Relaxed structures from a DFT study of interstitial C in As2Se3 (P21/c)

They can include metastable forms and reference structures, such as a clean host or a free molecule. Learned potentials proposed many of the starting structures, and made any amorphous part.

A periodic cell (As24CSe36, charge +2), relaxed in r2SCAN+rVV10:
61
Lattice="0 9.9959 0 0.1042 0 12.0943 12.9675 0 0.0064" pbc="T T T"
As 12.489 6.654 0.138
As 3.794 6.774 0.135
As 8.15 6.753 0.201
Se 0.041 8.763 1.173
Se 4.403 8.85 1.192
Se 8.865 8.792 1.286
Se 1.993 1.928 1.487
Se 6.311 2.018 1.507
Se 10.582 2.025 1.5
Se 2.285 5.889 1.83
Se 10.985 5.831 1.871
Se 6.598 5.946 1.89
As 1.693 8.006 2.804
As 10.524 7.998 2.835
As 5.957 8.064 2.863
As 0.596 2.983 3.185
As 4.883 3.043 3.201
As 9.196 3.059 3.202
Se 4.303 0.922 4.201
Se 12.922 0.902 4.25
Se 8.638 0.964 4.247
Se 0.306 6.899 4.506
Se 9.145 6.66 4.629
Se 4.577 7.048 4.611
Se 10.863 3.883 4.784
Se 2.134 3.784 4.872
Se 6.43 3.83 4.892
As 2.8 1.746 5.935
As 7.064 1.775 5.935
As 11.448 1.888 5.937
C 10.214 7.025 6.1
As 1.609 8.117 6.127
As 5.964 8.279 6.214
As 10.533 8.921 6.287
Se 10.573 5.736 7.344
Se 2.238 6.153 7.284
Se 6.695 6.244 7.256
Se 4.193 2.987 7.533
Se 8.477 2.963 7.542
Se 12.866 3.009 7.568
Se 12.626 8.828 7.685
Se 4.434 9.086 7.923
Se 8.896 9.221 8.041
As 12.298 6.734 8.913
As 3.866 6.959 8.912
As 8.243 7.019 8.931
As 2.825 1.949 9.262
As 7.085 1.975 9.289
As 11.424 1.992 9.277
Se 2.214 4.047 10.281
Se 6.539 4.099 10.281
Se 10.875 4.091 10.324
Se 2.462 7.97 10.626
Se 11.107 7.853 10.666
Se 6.87 8.016 10.686
Se 12.978 1.127 10.904
Se 4.403 1.183 10.926
Se 8.683 1.198 10.952
As 0.704 3.151 11.977
As 5.017 3.236 11.992
As 9.278 3.243 12.003

A periodic cell (As24CSe36, charge +4), relaxed in r2SCAN+rVV10:
61
Lattice="0 9.9959 0 0.1042 0 12.0943 12.9675 0 0.0064" pbc="T T T"
As 8.111 6.712 0.184
As 3.751 6.921 0.167
As 12.485 6.751 0.293
Se 8.724 8.814 1.144
Se 0.145 8.899 1.153
Se 4.527 9.003 1.234
Se 6.378 2.02 1.372
Se 10.494 2.054 1.384
Se 2.233 1.295 1.544
Se 6.532 5.922 1.891
Se 10.891 5.954 1.933
Se 2.428 6.222 2.043
C 3.101 9.755 2.47
As 10.288 8.101 2.852
As 0.662 2.578 3.006
As 4.733 2.702 3.04
As 6.151 7.987 3.02
As 1.658 8.296 2.959
As 9.246 3.164 3.155
Se 4.127 0.489 4.047
Se 8.714 1.02 4.134
Se 12.898 0.689 4.281
Se 2.049 3.776 4.636
Se 11.12 3.83 4.579
Se 4.604 7.044 4.61
Se 8.874 7.114 4.609
Se 6.076 3.56 4.841
Se 12.86 6.943 5.201
As 11.365 1.819 5.82
As 7.175 1.697 5.873
As 2.244 2 6.147
As 10.19 8.445 6.18
As 1.648 8.277 6.32
As 5.97 8.284 6.251
Se 11.355 6.415 7.005
Se 6.548 6.166 7.196
Se 2.362 6.19 7.27
Se 12.872 3.001 7.426
Se 8.502 3.07 7.405
Se 3.881 3.043 7.53
Se 4.44 9.107 7.938
Se 8.756 8.998 8.008
Se 0.343 9.258 8.119
As 8.123 6.841 8.893
As 3.93 6.973 8.937
As 11.434 1.842 9.132
As 7.106 2.029 9.123
As 12.817 7.13 9.066
As 2.611 2.003 9.366
Se 6.541 4.126 10.172
Se 11.034 4.064 10.182
Se 2.017 4.163 10.332
Se 6.816 7.888 10.646
Se 2.438 8.031 10.635
Se 8.738 1.21 10.742
Se 11.214 7.922 10.691
Se 4.392 1.258 10.797
Se 12.885 1.225 10.954
As 0.101 3.533 11.65
As 9.241 3.23 11.872
As 5.06 3.264 11.904

A periodic cell (As24CSe36), relaxed in r2SCAN+rVV10:
61
Lattice="0 9.9959 0 0.1042 0 12.0943 12.9675 0 0.0064" pbc="T T T"
As 12.438 6.765 0.026
As 3.761 6.735 0.112
As 8.135 6.74 0.143
Se 0.121 8.805 1.111
Se 4.472 8.769 1.161
Se 8.766 8.799 1.181
Se 1.97 2.01 1.469
Se 6.264 2.02 1.493
Se 10.614 2.033 1.547
Se 2.232 5.918 1.837
Se 10.936 5.947 1.794
Se 6.633 5.894 1.87
As 1.656 8.042 2.822
As 10.391 8.068 2.825
As 6.01 8.004 2.858
As 0.57 3.046 3.186
As 4.845 3.03 3.2
As 9.244 3.092 3.257
Se 4.218 0.902 4.162
Se 12.94 0.931 4.212
Se 8.699 0.957 4.242
Se 4.566 6.98 4.543
Se 0.278 7.082 4.599
Se 9.078 7.086 4.623
Se 6.402 3.747 4.904
Se 2.111 3.816 4.883
Se 10.942 3.879 4.858
As 7.025 1.648 5.875
As 2.744 1.746 5.913
As 11.5 1.808 5.97
As 5.97 8.19 6.153
As 1.782 8.275 6.163
As 10.363 8.438 6.201
Se 2.414 6.197 7.191
Se 10.146 5.392 7.285
Se 6.508 6.145 7.251
C 10.991 6.954 7.318
Se 4.179 2.917 7.534
Se 8.384 2.757 7.556
Se 12.921 3.007 7.57
Se 4.503 9.106 7.891
Se 8.723 9.061 7.898
Se 0.356 9.175 7.899
As 12.397 7.04 8.634
As 8.127 6.921 8.867
As 3.938 6.978 8.893
As 11.438 2.019 9.249
As 7.019 1.846 9.348
As 2.745 1.941 9.257
Se 6.484 4.021 10.248
Se 2.182 4.081 10.232
Se 10.803 4.098 10.329
Se 11.129 7.997 10.519
Se 6.793 7.949 10.64
Se 2.486 7.972 10.606
Se 12.947 1.208 10.947
Se 4.288 1.168 10.961
Se 8.669 1.156 10.976
As 4.958 3.233 11.979
As 9.307 3.223 12.018
As 0.68 3.257 11.968

A periodic cell (As24CSe36, charge -2), relaxed in r2SCAN+rVV10:
61
Lattice="0 9.9959 0 0.1042 0 12.0943 12.9675 0 0.0064" pbc="T T T"
As 12.371 6.822 0.026
As 7.826 6.672 0.12
As 4.019 6.888 0.053
Se 8.473 8.732 1.183
Se 0.133 8.79 1.16
Se 2.004 2.04 1.449
Se 4.153 8.822 1.428
Se 6.327 1.968 1.487
Se 10.699 1.982 1.52
Se 10.821 5.963 1.747
Se 2.068 5.741 1.877
Se 6.422 5.849 1.962
As 10.242 8.094 2.723
As 1.615 7.818 2.854
As 5.867 7.983 2.939
As 4.904 2.987 3.187
As 9.326 3.082 3.208
As 0.655 3.156 3.16
Se 4.261 0.884 4.2
Se 8.764 0.942 4.201
Se 0.084 0.998 4.199
Se 9.099 7.144 4.643
Se 4.526 6.926 4.661
Se 0.042 7.117 4.691
Se 2.251 3.849 4.837
Se 10.935 3.893 4.82
Se 6.468 3.726 4.886
As 7.11 1.627 5.853
As 2.768 1.775 5.925
As 11.554 1.848 5.919
As 1.638 8.315 6.096
As 10.553 8.475 6.136
As 6.017 8.129 6.199
Se 2.244 6.257 7.188
C 11.182 7.04 7.183
Se 6.549 6.098 7.284
Se 8.463 2.771 7.52
Se 4.239 2.943 7.522
Se 12.914 3.111 7.541
Se 10.035 5.631 7.464
Se 8.711 9.027 7.892
Se 4.487 9.074 7.86
Se 0.375 9.29 7.918
As 12.39 7.149 8.622
As 8.321 6.887 8.806
As 3.876 6.95 8.818
As 11.513 2.035 9.238
As 7.139 1.769 9.298
As 2.819 1.954 9.253
Se 6.585 3.947 10.218
Se 2.311 4.098 10.246
Se 10.838 4.091 10.334
Se 2.546 7.97 10.6
Se 11.052 8.063 10.572
Se 6.274 7.737 10.838
Se 4.348 1.127 10.947
Se 8.798 1.088 10.914
Se 13.05 1.229 10.92
As 0.747 3.305 11.947
As 5.052 3.188 11.954
As 9.375 3.156 12.007

A periodic cell (As24CSe36, charge -1, atomic moments summing to 0.6 μB), relaxed in r2SCAN+rVV10:
61
Lattice="0 9.9959 0 0.1042 0 12.0943 12.9675 0 0.0064" pbc="T T T"
As 12.398 6.808 0.038
As 3.778 6.768 0.139
As 8.041 6.769 0.114
Se 0.133 8.825 1.137
Se 4.388 8.8 1.24
Se 8.685 8.793 1.209
Se 1.962 2.036 1.457
Se 6.271 1.986 1.488
Se 10.64 1.954 1.514
Se 2.223 5.894 1.843
Se 10.91 5.935 1.794
Se 6.575 5.876 1.869
As 1.658 8.011 2.834
As 10.355 8.059 2.809
As 5.98 7.979 2.872
As 0.549 3.046 3.181
As 4.865 3.006 3.198
As 9.265 3.029 3.207
Se 4.215 0.897 4.181
Se 8.691 0.904 4.22
Se 12.976 0.924 4.208
Se 4.563 6.955 4.575
Se 0.243 7.084 4.633
Se 9.11 7.097 4.654
Se 10.863 3.845 4.828
Se 6.433 3.733 4.889
Se 2.114 3.835 4.858
As 7.056 1.632 5.869
As 2.739 1.775 5.914
As 11.48 1.807 5.934
As 6.002 8.156 6.17
As 1.765 8.286 6.158
As 10.453 8.458 6.201
Se 2.389 6.219 7.217
Se 6.513 6.111 7.261
C 11.116 7.006 7.252
Se 10.091 5.514 7.433
Se 8.407 2.781 7.536
Se 4.183 2.949 7.52
Se 12.868 3.049 7.535
Se 8.701 9.038 7.887
Se 4.512 9.083 7.888
Se 0.391 9.224 7.907
As 12.418 7.085 8.624
As 8.2 6.889 8.843
As 3.944 6.971 8.911
As 2.753 1.965 9.243
As 11.441 2.021 9.237
As 7.063 1.817 9.316
Se 2.2 4.102 10.223
Se 6.537 3.988 10.255
Se 10.802 4.085 10.336
Se 2.49 7.974 10.619
Se 11.109 8.037 10.554
Se 6.704 7.993 10.696
Se 8.701 1.113 10.942
Se 4.293 1.169 10.94
Se 12.987 1.218 10.914
As 0.678 3.276 11.949
As 4.987 3.218 11.969
As 9.337 3.166 12.016

A periodic cell (As24CSe36, charge +1, atomic moments summing to 0.6 μB), relaxed in r2SCAN+rVV10:
61
Lattice="0 9.9959 0 0.1042 0 12.0943 12.9675 0 0.0064" pbc="T T T"
As 12.506 6.668 0.105
As 3.827 6.772 0.127
As 8.092 6.764 0.203
Se 0.132 8.746 1.142
Se 4.388 8.832 1.229
Se 8.842 8.769 1.296
Se 1.999 1.933 1.481
Se 6.312 2.018 1.506
Se 10.597 2.028 1.5
Se 11.011 5.812 1.823
Se 2.314 5.869 1.82
Se 6.575 5.928 1.913
As 1.718 7.977 2.808
As 10.465 7.914 2.865
As 5.966 8.048 2.89
As 0.598 2.979 3.184
As 4.888 3.03 3.21
As 9.223 3.091 3.202
Se 4.311 0.909 4.211
Se 12.926 0.897 4.232
Se 8.648 0.976 4.217
Se 0.297 6.883 4.495
Se 9.061 6.745 4.577
Se 4.599 7.034 4.641
Se 10.857 3.899 4.794
Se 2.138 3.775 4.875
Se 6.423 3.821 4.909
As 2.798 1.735 5.937
As 7.096 1.765 5.925
As 11.449 1.894 5.916
C 10.225 7.092 6.039
As 1.561 8.125 6.115
As 6.004 8.263 6.228
As 10.433 8.942 6.302
Se 2.219 6.173 7.281
Se 6.727 6.243 7.286
Se 10.501 5.816 7.366
Se 4.196 2.974 7.53
Se 8.487 2.954 7.547
Se 12.902 2.979 7.55
Se 12.588 8.852 7.662
Se 4.459 9.082 7.924
Se 8.865 9.242 8.157
As 12.256 6.75 8.858
As 3.876 6.954 8.893
As 8.253 7.03 8.994
As 11.451 1.982 9.248
As 2.833 1.936 9.265
As 7.101 1.957 9.291
Se 2.215 4.04 10.265
Se 6.538 4.083 10.284
Se 10.892 4.083 10.298
Se 2.492 7.964 10.617
Se 11.114 7.874 10.668
Se 6.795 8.027 10.733
Se 12.987 1.119 10.901
Se 4.404 1.176 10.94
Se 8.701 1.215 10.966
As 0.708 3.148 11.967
As 5.012 3.238 11.994
As 9.314 3.265 12.003

A periodic cell (As24CSe36, charge +3, atomic moments summing to 0.6 μB), relaxed in r2SCAN+rVV10:
61
Lattice="0 9.9959 0 0.1042 0 12.0943 12.9675 0 0.0064" pbc="T T T"
As 12.383 6.538 0.057
As 8.146 6.865 0.061
As 4.208 6.244 0.429
Se 3.91 8.678 0.609
Se 0.645 8.618 1.009
Se 8.759 8.905 1.125
Se 6.261 1.926 1.51
Se 1.968 1.979 1.502
Se 10.583 2.016 1.484
Se 6.34 5.996 1.726
Se 10.967 5.982 1.897
Se 2.564 5.635 2.083
As 10.212 8.105 2.86
As 2.097 7.822 2.976
As 0.556 2.995 3.22
As 4.851 2.962 3.225
As 9.152 3.028 3.176
As 6.507 7.976 3.217
Se 12.898 0.903 4.239
Se 4.282 0.878 4.274
Se 8.59 0.95 4.265
Se 8.523 6.992 4.28
Se 0.39 7.006 4.502
Se 4.805 7.1 4.704
Se 10.737 3.853 4.801
Se 2.101 3.793 4.903
Se 6.396 3.859 4.863
As 11.394 1.851 5.924
As 2.767 1.774 5.972
As 7.083 1.863 5.965
As 1.615 8.286 6.172
As 6.046 8.43 6.394
As 10.477 8.463 6.362
Se 10.707 6.175 7.108
Se 2.352 6.293 7.28
Se 6.559 6.306 7.359
Se 4.145 3.074 7.531
Se 8.487 3.103 7.547
Se 12.799 3.077 7.52
Se 12.646 8.969 7.686
Se 8.89 9.183 8.022
Se 4.431 9.273 7.963
As 12.331 6.764 8.801
As 8.272 6.99 8.913
As 3.808 7.191 9.011
As 11.403 2.05 9.245
As 2.726 2.108 9.249
As 7.1 2.065 9.256
Se 1.919 8.406 10.156
Se 6.506 4.145 10.325
Se 2.153 4.179 10.332
Se 10.849 4.152 10.281
Se 11.106 7.847 10.644
Se 6.865 8.063 10.61
Se 12.94 1.234 10.929
Se 4.319 1.256 10.868
Se 8.686 1.263 10.905
As 0.67 3.235 12.025
As 5.02 3.204 12.019
As 9.301 3.277 12
C 2.285 8.499 11.98

A periodic cell (As24CSe36, charge +1, atomic moments summing to 0.7 μB), relaxed in r2SCAN+rVV10:
61
Lattice="0 9.9959 0 0.1042 0 12.0943 12.9675 0 0.0064" pbc="T T T"
As 3.765 6.734 0.125
As 12.46 6.771 0.066
As 8.115 6.742 0.164
Se 0.111 8.824 1.132
Se 4.453 8.775 1.177
Se 8.777 8.785 1.217
Se 1.976 2.022 1.45
Se 6.27 2.015 1.479
Se 10.578 2.077 1.498
Se 2.229 5.916 1.843
Se 10.958 5.916 1.805
Se 6.605 5.895 1.878
As 1.659 8.042 2.824
As 10.405 8.022 2.842
As 5.992 8.004 2.873
As 4.846 3.03 3.191
As 0.581 3.052 3.175
As 9.174 3.084 3.217
Se 4.221 0.898 4.154
Se 8.667 0.939 4.192
Se 12.937 0.939 4.196
Se 4.562 6.983 4.571
Se 9.08 7.023 4.643
Se 0.283 7.056 4.597
Se 10.888 3.875 4.811
Se 6.406 3.75 4.896
Se 2.124 3.82 4.869
As 7.004 1.633 5.842
As 2.762 1.758 5.907
As 11.469 1.813 5.923
As 5.978 8.194 6.164
As 1.753 8.27 6.158
As 10.411 8.337 6.229
Se 2.369 6.208 7.21
Se 10.203 5.318 7.336
Se 6.599 6.152 7.252
C 11.024 6.88 7.403
Se 8.4 2.702 7.526
Se 4.197 2.938 7.516
Se 12.849 3.068 7.534
Se 4.508 9.085 7.897
Se 8.804 9.059 7.924
Se 0.285 9.202 7.876
As 12.445 7.089 8.726
As 3.918 6.966 8.898
As 8.126 6.96 8.935
As 2.764 1.963 9.237
As 11.415 2.04 9.246
As 7.015 1.825 9.324
Se 6.497 4.008 10.225
Se 2.198 4.096 10.215
Se 10.83 4.147 10.289
Se 2.493 7.972 10.612
Se 11.129 8.007 10.573
Se 6.78 7.987 10.674
Se 4.284 1.169 10.946
Se 12.942 1.238 10.927
Se 8.689 1.176 10.954
As 4.969 3.232 11.966
As 0.7 3.284 11.956
As 9.26 3.258 11.974

A periodic cell (As24CSe36), relaxed in r2SCAN+rVV10:
61
Lattice="0 9.9959 0 0.1042 0 12.0943 12.9675 0 0.0064" pbc="T T T"
As 8.172 6.691 0.131
As 3.903 6.762 0.15
As 12.525 6.767 0.143
Se 0.199 8.845 1.136
Se 8.81 8.77 1.137
Se 4.586 8.822 1.166
Se 6.162 2.045 1.459
Se 10.5 1.989 1.466
Se 1.864 2.079 1.479
Se 6.663 5.899 1.865
Se 11.037 5.935 1.886
Se 2.337 5.991 1.857
As 1.773 8.131 2.829
As 10.376 8.053 2.842
As 6.103 8.015 2.887
As 4.786 3.145 3.144
As 9.079 2.997 3.176
As 0.413 3.071 3.166
Se 8.456 0.883 4.168
Se 12.895 0.951 4.213
Se 4.168 1.063 4.182
Se 4.642 6.984 4.552
Se 8.983 7.019 4.559
Se 0.347 7.153 4.566
Se 6.391 3.841 4.823
Se 1.951 3.981 4.797
Se 10.623 3.789 4.866
As 6.922 1.739 5.867
As 11.326 1.745 5.9
As 2.651 1.967 5.858
As 10.365 8.233 6.186
As 1.711 8.351 6.23
As 6.013 7.943 6.346
Se 6.957 5.897 7.2
Se 2.426 6.246 7.16
Se 11.07 6.167 7.19
Se 8.424 2.816 7.503
Se 12.694 2.992 7.511
Se 4.007 3.175 7.523
Se 4.03 9.845 7.634
C 4.632 8.169 7.719
Se 8.862 9.012 7.927
Se 0.149 9.095 7.924
As 4.039 6.743 8.912
As 8.395 6.846 8.891
As 12.59 6.953 8.904
As 6.99 1.866 9.22
As 11.322 1.95 9.244
As 2.578 2.116 9.234
Se 6.436 3.998 10.209
Se 10.718 4.065 10.231
Se 2.033 4.207 10.316
Se 2.711 7.956 10.537
Se 6.886 7.843 10.558
Se 11.181 7.943 10.63
Se 8.566 1.137 10.904
Se 4.131 1.227 10.888
Se 12.916 1.209 10.913
As 9.207 3.197 11.941
As 4.886 3.251 11.926
As 0.53 3.272 11.979

A periodic cell (As24CSe36, charge -1, atomic moments summing to 0.6 μB), relaxed in r2SCAN+rVV10:
61
Lattice="0 9.9959 0 0.1042 0 12.0943 12.9675 0 0.0064" pbc="T T T"
As 8.202 6.719 0.123
As 12.511 6.697 0.131
As 3.84 6.762 0.085
Se 4.486 8.812 1.118
Se 0.183 8.758 1.151
Se 8.877 8.759 1.177
Se 10.502 2.02 1.442
Se 1.857 1.987 1.456
Se 6.211 2.053 1.465
Se 2.345 5.882 1.799
Se 6.606 5.938 1.792
Se 11.003 5.88 1.862
As 1.781 7.992 2.826
As 5.993 8.021 2.857
As 10.39 7.971 2.916
As 9.126 3.128 3.128
As 0.421 2.99 3.16
As 4.779 3.071 3.16
Se 4.258 0.937 4.175
Se 12.776 0.869 4.156
Se 8.53 1.042 4.173
Se 0.37 6.981 4.542
Se 4.548 7.022 4.484
Se 8.959 6.951 4.576
Se 1.968 3.776 4.848
Se 10.707 3.834 4.828
Se 6.314 3.982 4.785
As 2.692 1.725 5.86
As 11.25 1.725 5.861
As 7.036 1.968 5.854
As 1.778 8.195 6.155
As 6.056 8.396 6.257
As 10.352 7.998 6.413
Se 11.341 5.936 7.19
Se 2.451 6.138 7.189
Se 6.611 6.274 7.186
Se 12.759 2.808 7.491
Se 4.053 2.964 7.484
Se 8.395 3.183 7.502
Se 8.071 9.686 7.535
C 9.075 8.183 7.822
Se 0.267 9.007 7.894
Se 4.396 9.149 7.899
As 8.368 6.714 8.847
As 12.76 6.857 8.903
As 3.958 7.006 8.889
As 11.324 1.847 9.204
As 2.7 1.93 9.232
As 6.992 2.076 9.194
Se 2.073 4.041 10.222
Se 10.784 3.988 10.185
Se 6.421 4.169 10.297
Se 7.051 7.928 10.507
Se 11.222 7.833 10.554
Se 2.502 7.975 10.6
Se 12.892 1.111 10.899
Se 4.306 1.202 10.892
Se 8.514 1.177 10.861
As 0.553 3.178 11.929
As 9.233 3.218 11.896
As 4.901 3.266 11.955

A periodic cell (As24CSe36, charge -2), relaxed in r2SCAN+rVV10:
61
Lattice="0 9.9959 0 0.1042 0 12.0943 12.9675 0 0.0064" pbc="T T T"
As 12.89 3.231 0.017
As 3.723 6.72 0.135
As 12.365 6.745 0.135
As 8.088 6.762 0.119
C 11.172 2.919 0.771
Se 0.087 8.839 1.092
Se 4.412 8.796 1.143
Se 8.702 8.851 1.149
Se 6.26 1.979 1.374
Se 1.559 2.044 1.498
Se 2.179 5.93 1.845
Se 6.571 5.907 1.838
Se 10.855 5.995 1.909
Se 10.864 1.518 1.993
As 5.963 8.023 2.834
As 1.618 8.072 2.806
As 10.264 8.147 2.846
As 4.922 2.958 3.112
As 9.134 2.721 3.239
As 0.403 2.921 3.398
Se 4.324 0.873 4.16
Se 8.512 0.727 4.387
Se 0.057 0.825 4.543
Se 0.231 7.038 4.529
Se 4.556 7.002 4.547
Se 8.912 7.06 4.573
Se 6.561 3.781 4.737
Se 2.195 3.788 4.807
Se 10.565 3.768 4.892
As 2.915 1.804 5.938
As 6.948 1.796 6.024
As 11.35 1.804 6.032
As 1.683 8.234 6.134
As 5.93 8.24 6.182
As 10.289 8.309 6.167
Se 2.212 6.157 7.203
Se 6.642 6.172 7.189
Se 10.981 6.251 7.173
Se 4.419 3.043 7.394
Se 12.797 3.137 7.438
Se 8.429 2.989 7.566
Se 4.405 9.009 7.866
Se 0.18 9.105 7.861
Se 8.771 9.082 7.903
As 3.808 6.776 8.901
As 8.189 6.949 8.875
As 12.532 6.993 8.891
As 11.451 2.057 9.166
As 2.787 2.325 9.164
As 7.225 1.942 9.436
Se 10.881 4.286 10.023
Se 2.506 4.419 10.162
Se 6.531 4.099 10.304
Se 0.165 1.245 10.624
Se 2.474 7.935 10.597
Se 6.77 7.946 10.596
Se 11.088 7.976 10.605
Se 4.218 1.263 10.84
Se 8.913 1.259 10.957
As 4.893 3.28 11.908
As 9.714 3.496 11.985

A periodic cell (As24CSe36, charge -2), relaxed in r2SCAN+rVV10:
61
Lattice="0 9.9959 0 0.1042 0 12.0943 12.9675 0 0.0064" pbc="T T T"
As 3.756 6.834 0.126
As 12.371 6.706 0.188
As 8.003 6.796 0.18
Se 0.018 8.777 1.224
Se 8.756 8.842 1.188
Se 4.237 8.92 1.195
Se 6.47 1.965 1.379
Se 10.638 1.955 1.444
Se 2.102 2.069 1.382
Se 2.256 5.927 1.828
Se 10.81 5.85 1.866
Se 6.442 6.052 1.871
As 5.87 8.258 2.847
As 1.591 7.986 2.891
As 10.248 7.969 2.877
As 4.915 2.889 3.123
As 9.204 2.959 3.154
As 0.869 3.182 3.246
Se 4.497 0.791 4.144
Se 8.569 0.896 4.231
C 0.886 1.669 4.4
Se 12.487 0.421 4.49
Se 0.248 6.822 4.58
Se 8.802 6.987 4.585
Se 4.556 7.16 4.585
Se 6.492 3.873 4.729
Se 10.828 3.675 4.812
Se 2.689 3.901 4.752
As 2.285 1.679 5.602
As 6.984 1.88 5.902
As 11.035 1.666 6.084
As 10.293 8.115 6.184
As 1.519 8.186 6.177
As 5.927 8.371 6.216
Se 2.311 6.163 7.232
Se 6.544 6.273 7.216
Se 10.885 6.061 7.272
Se 12.754 2.768 7.424
Se 8.423 3.123 7.487
Se 4.492 3.253 7.617
Se 8.845 9.045 7.908
Se 12.973 8.955 7.922
Se 4.338 9.145 7.881
As 12.49 6.819 8.931
As 3.822 7.003 8.907
As 8.114 6.976 8.915
As 3.029 2.182 9.072
As 6.964 2.167 9.183
As 11.439 1.895 9.303
Se 2.258 4.193 10.23
Se 10.896 4.025 10.268
Se 6.667 4.226 10.378
Se 11.095 7.885 10.642
Se 2.407 8.018 10.628
Se 6.762 8.045 10.637
Se 8.64 1.174 10.781
Se 4.48 1.282 10.844
Se 0.163 1.211 10.876
As 9.291 3.142 11.938
As 0.794 3.269 11.93
As 5.119 3.258 12.016

A periodic cell (As24CSe36), relaxed in r2SCAN+rVV10:
61
Lattice="0 9.9959 0 0.1042 0 12.0943 12.9675 0 0.0064" pbc="T T T"
As 8.238 6.746 0.131
As 12.504 6.675 0.137
As 3.874 6.763 0.138
Se 0.166 8.758 1.133
Se 4.525 8.844 1.126
Se 8.905 8.804 1.159
Se 1.864 1.972 1.448
Se 10.496 2.02 1.43
Se 6.2 2.061 1.456
Se 6.662 5.987 1.837
Se 2.395 5.939 1.886
Se 10.988 5.89 1.871
As 1.73 8.06 2.844
As 6.086 8.115 2.826
As 10.426 8.007 2.887
As 0.431 2.976 3.15
As 4.761 3.066 3.147
As 9.124 3.123 3.116
Se 4.269 0.94 4.179
Se 12.789 0.858 4.15
Se 8.503 1.048 4.163
Se 0.335 7.005 4.544
Se 8.972 6.976 4.559
Se 4.658 7.123 4.55
Se 1.975 3.768 4.835
Se 10.713 3.822 4.811
Se 6.31 3.985 4.765
As 11.256 1.72 5.846
As 6.988 1.966 5.832
As 2.7 1.73 5.865
As 1.73 8.204 6.177
As 10.352 7.949 6.346
As 6.015 8.287 6.258
Se 11.288 5.903 7.197
Se 2.392 6.123 7.181
Se 6.73 6.191 7.183
Se 12.755 2.803 7.479
Se 4.059 2.976 7.482
Se 8.367 3.141 7.507
Se 8.2 9.76 7.545
C 8.97 8.165 7.707
Se 0.226 8.99 7.917
Se 4.434 9.056 7.921
As 8.385 6.72 8.895
As 12.727 6.829 8.899
As 3.915 6.913 8.895
As 11.338 1.845 9.204
As 2.691 1.942 9.222
As 6.923 2.101 9.217
Se 2.078 4.048 10.218
Se 10.779 3.978 10.184
Se 6.375 4.189 10.299
Se 7.044 7.935 10.516
Se 11.213 7.822 10.565
Se 2.518 7.919 10.623
Se 12.916 1.113 10.889
Se 4.282 1.188 10.886
Se 8.476 1.192 10.859
As 0.563 3.177 11.927
As 9.224 3.222 11.893
As 4.866 3.253 11.957

A periodic cell (As24CSe36, charge -2), relaxed in r2SCAN+rVV10:
61
Lattice="0 9.9959 0 0.1042 0 12.0943 12.9675 0 0.0064" pbc="T T T"
As 3.816 6.746 0.04
As 8.17 6.724 0.139
As 12.486 6.732 0.137
Se 4.444 8.777 1.105
Se 0.209 8.753 1.171
Se 8.797 8.773 1.202
Se 1.868 1.972 1.448
Se 10.501 2.026 1.445
Se 6.208 2.059 1.476
Se 2.26 5.796 1.666
Se 6.559 5.865 1.742
Se 10.971 5.885 1.855
As 1.855 7.882 2.809
As 5.862 7.882 2.905
As 10.328 7.969 2.925
As 9.138 3.141 3.139
As 0.443 2.976 3.162
As 4.781 3.095 3.173
Se 4.266 0.945 4.179
Se 12.789 0.854 4.152
Se 8.53 1.052 4.169
Se 4.372 6.831 4.371
Se 0.376 6.952 4.519
Se 8.922 6.951 4.569
Se 10.725 3.834 4.835
Se 6.304 4.001 4.812
Se 1.992 3.759 4.852
As 2.696 1.696 5.868
As 11.27 1.717 5.86
As 7.047 1.977 5.862
As 1.806 8.162 6.118
As 6.178 8.497 6.319
As 10.329 8.075 6.485
Se 11.317 5.997 7.213
Se 2.457 6.136 7.205
Se 6.651 6.353 7.182
Se 12.761 2.811 7.491
Se 4.061 2.952 7.487
Se 8.405 3.199 7.503
Se 7.998 9.685 7.562
C 9.181 8.284 7.948
Se 0.302 9.019 7.861
Se 4.391 9.193 7.894
As 8.444 6.787 8.863
As 12.749 6.898 8.916
As 3.991 7.038 8.867
As 2.723 1.899 9.236
As 11.34 1.853 9.219
As 7.002 2.071 9.186
Se 2.092 4.017 10.213
Se 10.788 4.002 10.182
Se 6.454 4.189 10.287
Se 7.045 7.934 10.516
Se 11.215 7.883 10.563
Se 2.506 7.993 10.562
Se 12.89 1.079 10.914
Se 4.342 1.208 10.89
Se 8.535 1.181 10.853
As 0.562 3.163 11.915
As 9.238 3.224 11.893
As 4.938 3.281 11.941
